Relaxed structures: Si3C5

Biaxial strain was applied to a sheet of Si3C5 in its plane. Positive strain is tensile. Only the atoms relaxed in the strained cells.

A sheet of Si3C5, relaxed in PBE (VASP):
8
Lattice="5.2037 0 0 0 3.0169 0 0 0 16.2156" pbc="T T F"
C 0.662 1.508 6.499
C 2.045 1.508 6.631
C 2.826 0 6.947
Si 4.837 0 6.895
Si 2.445 0 8.962
Si 0.229 0 9.216
C 3.201 1.508 9.614
C 4.57 1.508 9.706

A sheet of Si3C5, -1.6% biaxial strain in its plane, relaxed in PBE (VASP):
8
Lattice="5.1204 0 0 0 2.9685 0 0 0 16.2156" pbc="T T F"
C 0.647 1.484 6.476
C 2.024 1.484 6.621
C 2.787 0 6.93
Si 4.752 0 6.888
Si 2.408 0 8.953
Si 0.226 0 9.213
C 3.137 1.484 9.645
C 4.503 1.484 9.743

A sheet of Si3C5, -0.8% biaxial strain in its plane, relaxed in PBE (VASP):
8
Lattice="5.162 0 0 0 2.9927 0 0 0 16.2156" pbc="T T F"
C 0.654 1.496 6.488
C 2.035 1.496 6.626
C 2.807 0 6.939
Si 4.794 0 6.891
Si 2.426 0 8.958
Si 0.227 0 9.214
C 3.168 1.496 9.629
C 4.537 1.496 9.724

A sheet of Si3C5, +0.8% biaxial strain in its plane, relaxed in PBE (VASP):
8
Lattice="5.2453 0 0 0 3.0409 0 0 0 16.2156" pbc="T T F"
C 0.67 1.52 6.508
C 2.054 1.52 6.634
Si 4.881 0 6.899
C 2.845 0 6.955
Si 2.464 0 8.965
Si 0.23 0 9.217
C 3.233 1.52 9.6
C 4.604 1.52 9.691

A sheet of Si3C5, +1.6% biaxial strain in its plane, relaxed in PBE (VASP):
8
Lattice="5.2869 0 0 0 3.0651 0 0 0 16.2156" pbc="T T F"
C 0.677 1.533 6.517
C 2.063 1.533 6.638
Si 4.926 0 6.902
C 2.862 0 6.964
Si 2.484 0 8.968
Si 0.231 0 9.218
C 3.265 1.533 9.586
C 4.638 1.533 9.677
